Relaxed structures: TiO2

Hydrostatic pressure was applied to TiO2. The atoms and the lattice relaxed at each pressure.

TiO2 (I41/amd), at 2 GPa, relaxed in PBEsol (VASP):
{"group": "I4_1/amd", "origin": 2, "cell": {"a": 3.768, "c": 9.488}, "sites": [["O", "8e", 0, 0.25, 0.0835], ["Ti", "4a", 0, 0.25, 0.875]]}

TiO2 (I41/amd), at 4 GPa, relaxed in PBEsol (VASP):
{"group": "I4_1/amd", "origin": 2, "cell": {"a": 3.762, "c": 9.412}, "sites": [["O", "8e", 0, 0.25, 0.1655], ["Ti", "4b", 0, 0.25, 0.375]]}

TiO2 (I41/amd), at 6 GPa, relaxed in PBEsol (VASP):
{"group": "I4_1/amd", "origin": 2, "cell": {"a": 3.758, "c": 9.335}, "sites": [["O", "8e", 0, 0.25, 0.1644], ["Ti", "4b", 0, 0.25, 0.375]]}
